Relaxed structures: Na2HgO2

Biaxial strain was applied to Na2HgO2 in the (001) plane. Positive strain is tensile. The atoms and the rest of the lattice relaxed, so that the only stress is the imposed one.

Na2HgO2 (I4/mmm), relaxed in PBE+D3(BJ) (VASP):
{"group": "I4/mmm", "cell": {"a": 3.388, "c": 13.406}, "sites": [["Hg", "2a", 0, 0, 0], ["Na", "4e", 0, 0, 0.3234], ["O", "4e", 0, 0, 0.1496]]}

Na2HgO2 (I4/mmm), -1.5% biaxial strain in the (001) plane, relaxed in PBEsol (Quantum ESPRESSO) (doubtful):
{"group": "I4/mmm", "cell": {"a": 3.357, "c": 13.362}, "sites": [["Hg", "2a", 0, 0, 0], ["Na", "4e", 0, 0, 0.3239], ["O", "4e", 0, 0, 0.1477]]}

Na2HgO2 (I4/mmm), -1.5% biaxial strain in the (001) plane, relaxed in PBE+D3(BJ) (VASP):
{"group": "I4/mmm", "cell": {"a": 3.338, "c": 13.456}, "sites": [["Hg", "2a", 0, 0, 0], ["Na", "4e", 0, 0, 0.3231], ["O", "4e", 0, 0, 0.1491]]}

Na2HgO2 (I4/mmm), -1.5% biaxial strain in the (001) plane, relaxed in r2SCAN (VASP):
{"group": "I4/mmm", "cell": {"a": 3.327, "c": 13.407}, "sites": [["Hg", "2a", 0, 0, 0], ["Na", "4e", 0, 0, 0.3225], ["O", "4e", 0, 0, 0.149]]}

Na2HgO2 (I4/mmm), -3% biaxial strain in the (001) plane, relaxed in PBEsol (Quantum ESPRESSO) (doubtful):
{"group": "I4/mmm", "cell": {"a": 3.306, "c": 13.423}, "sites": [["Hg", "2a", 0, 0, 0], ["Na", "4e", 0, 0, 0.3237], ["O", "4e", 0, 0, 0.1472]]}

Na2HgO2 (I4/mmm), -3% biaxial strain in the (001) plane, relaxed in PBE+D3(BJ) (VASP):
{"group": "I4/mmm", "cell": {"a": 3.287, "c": 13.512}, "sites": [["Hg", "2a", 0, 0, 0], ["Na", "4e", 0, 0, 0.3229], ["O", "4e", 0, 0, 0.1486]]}

Na2HgO2 (I4/mmm), -3% biaxial strain in the (001) plane, relaxed in r2SCAN (VASP):
{"group": "I4/mmm", "cell": {"a": 3.277, "c": 13.454}, "sites": [["Hg", "2a", 0, 0, 0], ["Na", "4e", 0, 0, 0.3217], ["O", "4e", 0, 0, 0.1486]]}

Na2HgO2 (I4/mmm), -4.5% biaxial strain in the (001) plane, relaxed in PBEsol (Quantum ESPRESSO) (doubtful):
{"group": "I4/mmm", "cell": {"a": 3.255, "c": 13.49}, "sites": [["Hg", "2a", 0, 0, 0], ["Na", "4e", 0, 0, 0.3235], ["O", "4e", 0, 0, 0.1466]]}

Na2HgO2 (I4/mmm), -4.5% biaxial strain in the (001) plane, relaxed in PBE+D3(BJ) (VASP):
{"group": "I4/mmm", "cell": {"a": 3.236, "c": 13.571}, "sites": [["Hg", "2a", 0, 0, 0], ["Na", "4e", 0, 0, 0.3225], ["O", "4e", 0, 0, 0.148]]}

Na2HgO2 (I4/mmm), -4.5% biaxial strain in the (001) plane, relaxed in r2SCAN (VASP):
{"group": "I4/mmm", "cell": {"a": 3.226, "c": 13.51}, "sites": [["Hg", "2a", 0, 0, 0], ["Na", "4e", 0, 0, 0.3213], ["O", "4e", 0, 0, 0.1481]]}

Na2HgO2 (I4/mmm), -4.5% biaxial strain in the (001) plane, other dimensions held, relaxed in PBEsol (Quantum ESPRESSO) (doubtful):
{"group": "I4/mmm", "cell": {"a": 3.255, "c": 13.306}, "sites": [["Hg", "2a", 0, 0, 0], ["Na", "4e", 0, 0, 0.3233], ["O", "4e", 0, 0, 0.148]]}

Na2HgO2 (I4/mmm), -4.5% biaxial strain in the (001) plane, other dimensions held, relaxed in PBE+D3(BJ) (VASP):
{"group": "I4/mmm", "cell": {"a": 3.236, "c": 13.406}, "sites": [["Hg", "2a", 0, 0, 0], ["Na", "4e", 0, 0, 0.3224], ["O", "4e", 0, 0, 0.1493]]}

Na2HgO2 (I4/mmm), -4.5% biaxial strain in the (001) plane, other dimensions held, relaxed in r2SCAN (VASP):
{"group": "I4/mmm", "cell": {"a": 3.226, "c": 13.349}, "sites": [["Hg", "2a", 0, 0, 0], ["Na", "4e", 0, 0, 0.3223], ["O", "4e", 0, 0, 0.1493]]}

Na2HgO2 (I4/mmm), -4.5% biaxial strain in the (001) plane, other dimensions held, relaxed in PBE+D3 (CP2K):
{"group": "I4/mmm", "cell": {"a": 3.284, "c": 13.491}, "sites": [["Hg", "2a", 0, 0, 0], ["Na", "4e", 0, 0, 0.3204], ["O", "4e", 0, 0, 0.1491]]}
